W2S3Te (P2/m)

W2S3Te was modelled from W2S3Se (P2/m; itself made from WS2 by substitution) by replacing Se by Te.

We optimised the atoms and lattice with plane-wave r2SCAN+D3(BJ) in VASP, keeping the symmetry. We then ran the hybrid HSE06+D3(BJ) (VASP) on the result. For comparison we relaxed it with rev-vdW-DF2 (VASP).

Computing times, on virtual CPUs of a shared Intel Xeon server
Method | k-points | One run
r2SCAN+D3(BJ) (VASP) | 5×8×2 | 3.8 min on 2 CPUs
rev-vdW-DF2 (VASP) | 5×8×2 | 2.9 min on 2 CPUs
HSE06+D3(BJ) (VASP) | 3×4×1 | 7.8 min on 6 CPUs
DD-r2SCANH (VASP) | 3×4×1 | 6.8 min on 6 CPUs
One run is the wall time to compute the 12-atom cell from scratch, at fixed geometry with those k-points, plus any analysis of its bands, orbitals and charges, which differs between methods. One run of DD-r2SCANH (VASP) leaves out the run for its permittivity.

Spin-orbit coupling is left out of the properties listed below, though the crystal holds Te and W. The formation energy's elemental references include the S8 molecule.

The crystal is monoclinic, P2/m (No. 10), with a = 5.602 Å, b = 3.258 Å, c = 13.018 Å, β = 92.4°. Its sites are S 2n (0.180, 1/2, 0.1151), 2m (0.678, 0, 0.1201), 2n (0.201, 1/2, 0.3519); Te 2m (0.295, 0, 0.6159); W 2m (0.351, 0, 0.2349), 2n (0.138, 1/2, 0.7655).

At 0 K, rev-vdW-DF2 finds no imaginary vibration at the zone centre.

Property | r2SCAN+D3(BJ) | HSE06+D3(BJ) | rev-vdW-DF2
Band gap (eV) | 0.77 | 1.14 | 0.64
Formation energy (eV/atom) | −0.729 | n/a | −0.713
Volume per atom (Å³) | 19.78 | n/a | 19.79
Bulk modulus (GPa) | 55 | n/a | 53
Harmonic-mean electron mass (m_e) | 0.555 | n/a | n/a
Harmonic-mean hole mass (m_e) | 0.79 | n/a | n/a

In r2SCAN+D3(BJ) the gap is indirect; the valence edge is mainly W d and S p; the conduction edge is mainly W d. BEEF-vdW in the program VASP disagrees on the harmonic-mean hole mass, giving 1.08 m_e.